Crystal record: CrMn4In (P63mc)

The starting structure is that of MnCu4In (Cmc21), with Mn replaced by Cr, and Cu replaced by Mn.

Method
VASP relaxed the atoms and the lattice in PBE, with PBE PAW potentials (Cr_pv, Mn_pv, In_d), a 520 eV cutoff, Gaussian smearing of 0.1 eV and 7×7×4 k-points along the computed cell's own vectors. The spins are collinear and spin–orbit coupling is left out, so no moment has an orbital part. An atom's moment is the part within a sphere round it, so the atoms' moments needn't add up to the cell's. In a test, such moments on V to Ni lay typically 0.2 to 0.4 μB from measured ordered moments. In a test, a search of spin orders like the one below ended with antiparallel spins for three in four known antiferromagnets, and with parallel ones for seven in eight ferromagnets.

Computing times, on virtual CPUs of a shared server
Method | k-points | Work | Runs | Total CPU time
PBE (VASP) | 7×7×4 | 1 cell of 12 atoms, relaxed | 6 | 6 h
A total includes any relaxation, mostly from another method's geometry, and further runs for band edges, spin states, other properties or references, whose cells and meshes can differ.

The PBE formation energy is against the pure elements, each relaxed by the same method, and has no fitted corrections. In a test on known compounds, such values lay typically 0.05 eV per atom from measured enthalpies, and over 0.18 in one case of ten.

Results
Property | Method and value
Net spin moment of the 12-atom cell | PBE gives 1.39 μB
Formation energy | PBE gives 0.203 eV/atom
Volume | PBE gives 12.78 Å³ per atom

In PBE the state given has antiparallel spins that don't cancel, and no gap or one of under 0.1 eV. Its spins started with sizes of 3 μB on Cr and 4 μB on Mn. The crystal was first relaxed from a start with parallel spins, and two other patterns of signs were then tried at that geometry. The first state is the one given. The nearest other had antiparallel spins that cancel, and lay 1 meV per atom of Cr or Mn above it. So small a difference leaves the true order open. The relaxation kept the symmetry of the atoms and their starting spins. Any distortions of under 0.02 Å were then averaged out. The crystal started in the space group Cmc21 and ended in P63mc.

As the formation energy is positive, the crystal is unstable against its elements in this method.

Structure
The crystal is hexagonal (P63mc). Its 12-atom cell in extended XYZ format, in Å:
12
Lattice="2.365 -4.0963 0 2.365 4.0963 0 0 0 7.915" pbc="T T T"
Cr 2.365 1.365 4.534
Cr 2.365 -1.365 0.577
Mn 2.365 -2.687 5.935
Mn 3.51 -0.705 5.935
Mn 1.22 -0.705 5.935
Mn 2.365 2.687 1.978
Mn 1.22 0.705 1.978
Mn 3.51 0.705 1.978
Mn 0 0 3.904
Mn 0 0 7.861
In 2.365 1.365 7.425
In 2.365 -1.365 3.468

Spin moments in μB, in the same order of atoms:
PBE: −2.13 −2.13 0.59 0.59 0.59 0.59 0.59 0.59 1.11 1.11 −0.01 −0.01